Computed properties of La2RhPd (P4/mmm)

La2RhPd was modelled from La2RuPd (P4/mmm) by replacing Ru by Rh.

We optimised the atoms and lattice with plane-wave r2SCAN in our DFT code, keeping the symmetry. For comparison we relaxed it with PBEsol (our DFT code).

Computing times, on virtual CPUs of a shared AMD EPYC server
Method | k-points | One run
r2SCAN (our DFT code) | 11×11×5 | 28 s on 1 CPU
r2SCAN (VASP) | 11×11×5 | not given
PBEsol (our DFT code) | 11×11×5 | 28 s on 1 CPU
rSCAN (VASP) | 11×11×5 | not given
mBEEF (VASP) | 11×11×5 | not given
HSE06 (our DFT code) | 9×9×4 | 30 s on 4 CPUs
HSE12s (our DFT code) | 9×9×4 | 33 s on 4 CPUs
One run is the wall time to compute the 4-atom cell from scratch, at fixed geometry with those k-points, plus any analysis of its bands, orbitals and charges, which differs between methods.

The plasma energy is the unscreened one, from the bands' slopes on the Fermi surface, which was sampled on a fine grid of its own, and not on the k-mesh. It is not the plasmon's energy, which is shifted by transitions between bands. Among metals that have been measured, Drude fits to optical data mostly come within 10% of such values for simple and noble metals. They are up to about 40% lower for transition metals and their compounds, and lower still for strongly correlated ones. The mean over directions is a root mean square. The product ρλ of resistivity and mean free path follows from the Fermi surface alone, which was sampled on a fine grid of its own, and not on the k-mesh. It assumes one mean free path λ for all electrons, and gives neither ρ nor λ by itself. The smaller it is, the less resistivity a thin film's or wire's surfaces add. As a guide to real films it is rough: among metals that have been measured, fits to resistivity against thickness match it for some, and are larger for most, at times tenfold. The mean over directions is a harmonic one.

The crystal is tetragonal (P4/mmm). Its primitive cell in extended XYZ format, in Å:
4
Lattice="3.6268 0 0 0 3.6268 0 0 0 7.226" pbc="T T T"
Rh 1.813 1.813 0
Pd 1.813 1.813 3.613
La 0 0 1.73
La 0 0 5.496

Property | Method and value
Formation energy (eV/atom) | r2SCAN gives −0.749, PBEsol gives −0.657
Volume per atom (Å³) | r2SCAN gives 23.76, PBEsol gives 22.78
Drude plasma energy (mean over directions), in eV | r2SCAN gives 4.64, PBEsol gives 4.72
Resistivity times mean free path, ρλ (mean over directions), in 10⁻¹⁶ Ω m² | r2SCAN gives 14.3, PBEsol gives 12.9

It has no band gap in r2SCAN. It has none in HSE06 or HSE12s either.

At 0 K, PBEsol finds an imaginary vibration in a supercell of 128 atoms, which may only come from too few k-points.